Relaxed structures: BaSrTi2O6

In BaSrTi2O6, every Ti atom was replaced by Zr or Hf. Each began in the structure of BaSrTi2O6, and the atoms and the lattice relaxed within its symmetry.

BaSrHf2O6 (Pmm2), unstable to distortion according to a learned potential, relaxed in PBEsol (Quantum ESPRESSO):
{"group": "Pmm2", "cell": {"a": 4.133, "b": 8.266, "c": 4.134}, "sites": [["Ba", "1b", 0, 0.5, 0.9965], ["Hf", "2h", 0.5, 0.2468, 0.4965], ["O", "1c", 0.5, 0, 0.493], ["O", "1d", 0.5, 0.5, 0.4954], ["O", "2g", 0, 0.2435, 0.4947], ["O", "2h", 0.5, 0.2436, 0.9957], ["Sr", "1a", 0, 0, 0.0012]]}

BaSrHf2O6 (Pm), held on the lattice of BaSrTi2O6, relaxed in PBEsol (Quantum ESPRESSO):
{"group": "Pm", "cell": {"a": 3.959, "b": 3.926, "c": 7.899, "beta": 90.15}, "sites": [["Ba", "1a", 0.9962, 0, 0.002], ["Hf", "1b", 0.4962, 0.5, 0.7494], ["Hf", "1b", 0.4963, 0.5, 0.2547], ["O", "1a", 0.494, 0, 0.7434], ["O", "1a", 0.4965, 0, 0.2608], ["O", "1b", 0.4961, 0.5, 0.502], ["O", "1b", 0.4961, 0.5, 0.002], ["O", "1b", 0.9959, 0.5, 0.7433], ["O", "1b", 0.9963, 0.5, 0.2605], ["Sr", "1a", 0.9964, 0, 0.502]]}
